Crystal record: ReRh (P4/mmm)

The starting structure is that of IrMn (P4/mmm), with Ir replaced by Rh and Mn replaced by Re.

Method
We optimised the atoms and lattice with plane-wave PBE in Quantum ESPRESSO, keeping the symmetry. For comparison we relaxed it with the machine-learned potential PET-OMAD-S.

Computing times, on virtual CPUs of a shared server
Method | k-points | One run
PBE (Quantum ESPRESSO) | 13×13×9 | 64 s on 1 CPU
r2SCAN (Quantum ESPRESSO) | 13×13×9 | 3 min on 2 CPUs
PET-OMAD-S | n/a | under 1 s on 1 CPU
One run is the wall time to compute the 2-atom cell from scratch, at fixed geometry with those k-points, plus any analysis of its bands, orbitals and charges, which differs between methods.

The density of states is a broadened average over interpolated bands, and can be 20% or more from the value at the Fermi level itself. The Fermi velocity is from interpolated bands, which at times puts it 10 to 20% too low.

Structure
The crystal is tetragonal (P4/mmm). Its primitive cell in POSCAR format:
ReRh
1.0
1.9053 0 1.9053
1.9053 0 -1.9053
0 3.9585 0
Rh Re
1 1
Direct
0 0 0
0.5 0.5 0.5

Properties
Formation energy (eV/atom): PBE gives −0.064, PET-OMAD-S gives −0.076
Volume per atom (Å³): PBE gives 14.37, PET-OMAD-S gives 13.94
Bulk modulus (GPa): PET-OMAD-S gives 324
Density of states at E_F (states/eV per atom): PBE gives 0.95
Mean Fermi velocity (10⁵ m/s): PBE gives 5.0

It has no band gap in PBE, and the states at the Fermi level are mainly Re d and Rh d.

Experiment
A sample of this composition has been made, with a cell that fits P63/mmc (quoted by Gromilov et al., 2011).

Stability
At 0 K, PET-OMAD-S finds no imaginary vibration in a supercell of 64 atoms.